Computed properties of NaRuF6 (P312)

The starting structure is a calculated one from the Alexandria database (agm005731357).

How was it computed?
The geometry is from HSE06 (our DFT code, 420 eV cutoff) under symmetry constraints. Single-point runs followed with G0W0@HSE06 (VASP).

Computing times, on virtual CPUs of a shared AMD EPYC server
Method | k-points | One run
HSE06 (our DFT code) | 5×5×5 | 96 s on 2 CPUs
r2SCAN (our DFT code) | 5×5×5 | 46 s on 1 CPU
SCAN (GPAW) | 5×5×5 | not given
r2SCAN+SOC (VASP) | 5×5×5 | not given
HLE17 (VASP) | 5×5×5 | not given
DD-RSH-CAM (our DFT code) | 3×3×3 | 69 s on 1 CPU
G0W0@HSE06 (VASP) | 2×2×2 | not given
QSGW (VASP) | 2×2×2 | not given
RPA@r2SCAN (VASP) | n/a | not given
One run is the wall time to compute the 8-atom cell from scratch, at fixed geometry with those k-points, plus any analysis of its bands, orbitals and charges, which differs between methods. One run of DD-RSH-CAM (our DFT code) leaves out the run for its permittivity. The RPA's time for a cell covers about twenty starts of its program, on the primitive cell and several k-meshes, which count as one run.

The G0W0@HSE06 gap is rough, as its basis and k-mesh aren't fully converged. Bulk NaRuF6 was computed with parallel spins. At its relaxed geometry under PBEsol, the lower of two antiparallel starts ends within 15 meV per magnetic atom, so the true order is left open.

Where are the atoms?
The crystal is trigonal (P312). Its primitive cell in JSON:
{"lattice_angstrom": [[5.2762, 0.0, 0.0], [-2.6381, 4.5693, 0.0], [0.0, 0.0, 5.0066]], "species": ["F", "F", "F", "F", "F", "F", "Na", "Ru"], "fractional": [[0.0506, 0.3783, 0.2842], [0.6217, 0.6723, 0.2842], [0.3277, 0.9494, 0.2842], [0.6217, 0.9494, 0.7158], [0.3277, 0.3783, 0.7158], [0.0506, 0.6723, 0.7158], [0.0, 0.0, 0.0], [0.3333, 0.6667, 0.5]]}

What does the calculation predict?
Band gap (eV): HSE06 gives 3.70, G0W0@HSE06 gives 6.44
Formation energy (eV/atom): HSE06 gives −2.218
Spin moment per atom (μB): HSE06 gives 0.38
Volume per atom (Å³): HSE06 gives 15.09

QSGW tends to overestimate gaps. The self-consistent QSGW in the program VASP gives a band gap of 7.29 eV. LDA in the program VASP disagrees on the volume per atom, giving 13.00 Å³. PBEsol in our DFT code disagrees on the band gap, giving 1.16 eV. PBEsol+DMFT in the program w2dynamics has no result, as its self-consistent loop didn't settle.

What has been measured?
A sample of this composition has been made, with a cell that fits R-3 (quoted by Mazej et al., 2007).

What is known of its stability?
At 0 K, HSE06 finds no imaginary vibration at the zone centre. The RPA's numerical error is about 5 meV per atom in a crystal with a clear gap and 15 in one without (40 in a magnetic metal), or at times three times that, so it doesn't resolve smaller differences. In RPA@r2SCAN (VASP), at the HSE06 geometry, this crystal's formation energy from the elements is −2.042 eV/atom.